Crystal record: Nb12Se3S (Fm-3)

This crystal was built from Nb3Te (Pm-3n) by replacing Te by S, then replacing 75% of the S by Se in an ordered pattern.

Our DFT code relaxed the cell in r2SCAN, with our DFT code's soft PAW datasets, plane waves to 500 eV, Gaussian smearing of 0.1 eV. That geometry also served for the hybrid HSE06 (our DFT code). A copy was also relaxed with PBEsol (GPAW).

Computing times, on virtual CPUs of a shared AMD EPYC server
Method | k-points | One run
r2SCAN (our DFT code) | 7×7×7 | 91 s on 1 CPU
r2SCAN (GPAW) | 7×7×7 | not given
PBEsol (GPAW) | 7×7×7 | not given
MS-PBEl (VASP) | 7×7×7 | not given
HSE06 (our DFT code) | 7×7×7 | 61 s on 16 CPUs
PBEsol+DMFT (w2dynamics) | 6×6×6 | not given
One run is the wall time to compute the 16-atom cell from scratch, at fixed geometry with those k-points, plus any analysis of its bands, orbitals and charges, which differs between methods. DMFT's k-points and times are for primitive cells, which can have fewer atoms, and one run covers its bands and all the iterations of its loop.

The formation energy's elemental references include the S8 molecule. HSE06 tends to make a metal's bands too wide and its moments too large, so a GGA is often nearer to measurement. The density of states is a broadened average over interpolated bands, and can be 20% or more from the value at the Fermi level itself. The k-mesh alone can make changes of about 3% in the density of states, so its trend here is hardly resolved.

Property | r2SCAN | HSE06 | PBEsol
Formation energy (eV/atom) | −0.230 | n/a | −0.265
Volume per atom (Å³) | 16.78 | n/a | 16.24
Density of states within 0.4 eV of E_F (states/eV per atom) | 0.53 | 0.45 | 0.56

It has no band gap in r2SCAN, and the states at the Fermi level are mainly Nb d. It has none in HSE06 either. The tight-binding model GFN1-xTB disagrees on the density of states within 0.4 eV of E_F, giving 2.41 states/eV per atom. Dynamical mean-field theory (PBEsol+DMFT in w2dynamics; U = 3 eV and J = 0.48 eV on Nb d; a static U of 3 eV on S p and 3 eV on Se p) describes the paramagnet at 600 K. Such results depend on U and J, and some true Mott insulators stay metals. The paramagnet is a Fermi liquid. It has a mass enhancement of 1.1 and no large unscreened d moment.

At 0 K, the machine-learned potential SevenNet-l3i5 finds no imaginary vibration at the zone centre. Its r2SCAN energy of mixing from Nb3S and Nb3Se in the Pm-3n structure is +3 meV/atom.

data_Nb12Se3S
_symmetry_space_group_name_H-M 'Fm-3'
_symmetry_Int_Tables_number 202
_cell_length_a 10.241
_cell_length_b 10.241
_cell_length_c 10.241
_cell_angle_alpha 90
_cell_angle_beta 90
_cell_angle_gamma 90
loop_
_atom_site_label
_atom_site_fract_x
_atom_site_fract_y
_atom_site_fract_z
Nb1 0 0.1247 0.2518
Se1 0.25 0.25 0.25
Se2 0 0 0
S1 0 0 0.5